Relaxed structures: Ta2O5

A uniaxial stress strained Ta2O5 along [001]. Positive strain is tensile. The atoms and the rest of the lattice relaxed, so that the only stress is the imposed one.

Ta2O5 (Cmmm), +1.5% uniaxial strain along [001], relaxed in PBE (Quantum ESPRESSO):
{"group": "Cmmm", "cell": {"a": 3.865, "b": 13.135, "c": 3.948}, "sites": [["O", "2b", 0, 0.5, 0], ["O", "4i", 0, 0.1853, 0], ["O", "4j", 0, 0.3525, 0.5], ["Ta", "4i", 0, 0.3543, 0]]}

Ta2O5 (Cmmm), +3% uniaxial strain along [001], relaxed in PBE (Quantum ESPRESSO):
{"group": "Cmmm", "cell": {"a": 3.86, "b": 13.131, "c": 4.006}, "sites": [["O", "2b", 0, 0.5, 0], ["O", "4i", 0, 0.1854, 0], ["O", "4j", 0, 0.3531, 0.5], ["Ta", "4i", 0, 0.3544, 0]]}

Ta2O5 (Cmmm), +4.5% uniaxial strain along [001], relaxed in PBE (Quantum ESPRESSO):
{"group": "Cmmm", "cell": {"a": 3.854, "b": 13.127, "c": 4.064}, "sites": [["O", "2b", 0, 0.5, 0], ["O", "4i", 0, 0.1855, 0], ["O", "4j", 0, 0.3536, 0.5], ["Ta", "4i", 0, 0.3546, 0]]}

Ta2O5 (Cmmm), +4.5% uniaxial strain along [001], other dimensions held, relaxed in PBE (Quantum ESPRESSO):
{"group": "Cmmm", "cell": {"a": 3.871, "b": 13.139, "c": 4.064}, "sites": [["O", "2a", 0, 0, 0], ["O", "4i", 0, 0.3146, 0], ["O", "4j", 0, 0.1466, 0.5], ["Ta", "4i", 0, 0.1456, 0]]}
